Relaxed structures: TaWSe4

In a sheet of TaWSe4, every Se atom was replaced by S or Te. Each began in the structure of TaWSe4, and the atoms and the in-plane lattice relaxed within its symmetry.

A sheet of TaWTe4, relaxed in PBE (GPAW):
6
Lattice="6.2481 0 0 0 3.6058 0 0 0 16.6956" pbc="T T F"
Te 4.163 0 6.444
Te 1.071 1.803 6.584
W 2.196 0 8.348
Ta 5.113 1.803 8.348
Te 1.071 1.803 10.112
Te 4.163 0 10.252
